Relaxed structures: SrPdAu4

In SrPdAu4, every Au atom was replaced by Cu, Zn or Cd. Each began in the structure of SrPdAu4, and the atoms and the lattice relaxed within its symmetry.

SrPdAu4 (F-43m), relaxed in PBEsol (our DFT code):
{"group": "F-43m", "cell": {"a": 7.757}, "sites": [["Au", "16e", 0.1244, 0.1244, 0.6244], ["Pd", "4c", 0.25, 0.25, 0.25], ["Sr", "4a", 0, 0, 0]]}

SrPdAu4 (F-43m), relaxed in MS0 (VASP):
{"group": "F-43m", "cell": {"a": 7.756}, "sites": [["Au", "16e", 0.1243, 0.1243, 0.6243], ["Pd", "4c", 0.25, 0.25, 0.25], ["Sr", "4a", 0, 0, 0]]}

SrPdAu4 (F-43m), relaxed in LAK (VASP):
{"group": "F-43m", "cell": {"a": 8.055}, "sites": [["Au", "16e", 0.1245, 0.1245, 0.6245], ["Pd", "4c", 0.25, 0.25, 0.25], ["Sr", "4a", 0, 0, 0]]}

SrPdAu4 (F-43m), relaxed in HISS+SOC (our DFT code):
{"group": "F-43m", "cell": {"a": 7.829}, "sites": [["Au", "16e", 0.1245, 0.1245, 0.6245], ["Pd", "4c", 0.25, 0.25, 0.25], ["Sr", "4a", 0, 0, 0]]}

SrPdAu4 (F-43m), relaxed in WC (SIESTA):
{"group": "F-43m", "cell": {"a": 7.799}, "sites": [["Au", "16e", 0.1246, 0.1246, 0.6246], ["Pd", "4c", 0.25, 0.25, 0.25], ["Sr", "4a", 0, 0, 0]]}

SrPdCu4 (F-43m), relaxed in PBEsol (our DFT code):
{"group": "F-43m", "cell": {"a": 7.111}, "sites": [["Cu", "16e", 0.1236, 0.1236, 0.6236], ["Pd", "4c", 0.25, 0.25, 0.25], ["Sr", "4a", 0, 0, 0]]}

SrPdCu4 (F-43m), relaxed in MS0 (VASP):
{"group": "F-43m", "cell": {"a": 7.142}, "sites": [["Cu", "16e", 0.1233, 0.1233, 0.6233], ["Pd", "4c", 0.25, 0.25, 0.25], ["Sr", "4a", 0, 0, 0]]}

SrPdCu4 (F-43m), relaxed in HISS+SOC (our DFT code):
{"group": "F-43m", "cell": {"a": 7.27}, "sites": [["Cu", "16e", 0.1236, 0.1236, 0.6236], ["Pd", "4c", 0.25, 0.25, 0.25], ["Sr", "4a", 0, 0, 0]]}

SrPdCu4 (F-43m), relaxed in WC (SIESTA):
{"group": "F-43m", "cell": {"a": 7.09}, "sites": [["Cu", "16e", 0.1238, 0.1238, 0.6238], ["Pd", "4c", 0.25, 0.25, 0.25], ["Sr", "4a", 0, 0, 0]]}

SrPdZn4 (F-43m), relaxed in PBEsol (our DFT code):
{"group": "F-43m", "cell": {"a": 7.362}, "sites": [["Pd", "4c", 0.25, 0.25, 0.25], ["Sr", "4a", 0, 0, 0], ["Zn", "16e", 0.1228, 0.1228, 0.6228]]}

SrPdZn4 (F-43m), relaxed in MS0 (VASP):
{"group": "F-43m", "cell": {"a": 7.413}, "sites": [["Pd", "4c", 0.25, 0.25, 0.25], ["Sr", "4a", 0, 0, 0], ["Zn", "16e", 0.1226, 0.1226, 0.6226]]}

SrPdZn4 (F-43m), relaxed in HISS+SOC (our DFT code):
{"group": "F-43m", "cell": {"a": 7.479}, "sites": [["Pd", "4c", 0.25, 0.25, 0.25], ["Sr", "4a", 0, 0, 0], ["Zn", "16e", 0.1222, 0.1222, 0.6222]]}

SrPdZn4 (F-43m), relaxed in WC (SIESTA):
{"group": "F-43m", "cell": {"a": 7.331}, "sites": [["Pd", "4c", 0.25, 0.25, 0.25], ["Sr", "4a", 0, 0, 0], ["Zn", "16e", 0.1228, 0.1228, 0.6228]]}

SrPdCd4 (F-43m), unstable to distortion according to a learned potential, relaxed in PBEsol (our DFT code):
{"group": "F-43m", "cell": {"a": 8.027}, "sites": [["Cd", "16e", 0.1237, 0.1237, 0.6237], ["Pd", "4c", 0.25, 0.25, 0.25], ["Sr", "4a", 0, 0, 0]]}

SrPdCd4 (F-43m), unstable to distortion according to a learned potential, relaxed in MS0 (VASP):
{"group": "F-43m", "cell": {"a": 8.1}, "sites": [["Cd", "16e", 0.1236, 0.1236, 0.6236], ["Pd", "4c", 0.25, 0.25, 0.25], ["Sr", "4a", 0, 0, 0]]}

SrPdCd4 (F-43m), unstable to distortion according to a learned potential, relaxed in LAK (VASP):
{"group": "F-43m", "cell": {"a": 8.383}, "sites": [["Cd", "16e", 0.1234, 0.1234, 0.6234], ["Pd", "4c", 0.25, 0.25, 0.25], ["Sr", "4a", 0, 0, 0]]}

SrPdCd4 (F-43m), unstable to distortion according to a learned potential, relaxed in HISS+SOC (our DFT code):
{"group": "F-43m", "cell": {"a": 8.153}, "sites": [["Cd", "16e", 0.1234, 0.1234, 0.6234], ["Pd", "4c", 0.25, 0.25, 0.25], ["Sr", "4a", 0, 0, 0]]}

SrPdCd4 (F-43m), unstable to distortion according to a learned potential, relaxed in WC (SIESTA):
{"group": "F-43m", "cell": {"a": 7.984}, "sites": [["Cd", "16e", 0.1237, 0.1237, 0.6237], ["Pd", "4c", 0.25, 0.25, 0.25], ["Sr", "4a", 0, 0, 0]]}

SrPdZn4 (F-43m), held on the lattice of SrPdAu4, relaxed in r2SCAN (our DFT code):
{"group": "F-43m", "cell": {"a": 7.838}, "sites": [["Pd", "4c", 0.25, 0.25, 0.25], ["Sr", "4a", 0, 0, 0], ["Zn", "16e", 0.1215, 0.1215, 0.6215]]}

SrPdZn4 (F-43m), held on the lattice of SrPdAu4, relaxed in PBEsol (our DFT code):
{"group": "F-43m", "cell": {"a": 7.757}, "sites": [["Pd", "4c", 0.25, 0.25, 0.25], ["Sr", "4a", 0, 0, 0], ["Zn", "16e", 0.1219, 0.1219, 0.6219]]}

SrPdZn4 (F-43m), held on the lattice of SrPdAu4, relaxed in MS0 (VASP):
{"group": "F-43m", "cell": {"a": 7.756}, "sites": [["Pd", "4c", 0.25, 0.25, 0.25], ["Sr", "4a", 0, 0, 0], ["Zn", "16e", 0.1226, 0.1226, 0.6226]]}

SrPdZn4 (F-43m), held on the lattice of SrPdAu4, relaxed in HISS+SOC (our DFT code):
{"group": "F-43m", "cell": {"a": 7.829}, "sites": [["Pd", "4c", 0.25, 0.25, 0.25], ["Sr", "4a", 0, 0, 0], ["Zn", "16e", 0.1215, 0.1215, 0.6215]]}

SrPdZn4 (F-43m), held on the lattice of SrPdAu4, relaxed in WC (SIESTA):
{"group": "F-43m", "cell": {"a": 7.799}, "sites": [["Pd", "4c", 0.25, 0.25, 0.25], ["Sr", "4a", 0, 0, 0], ["Zn", "16e", 0.1226, 0.1226, 0.6226]]}
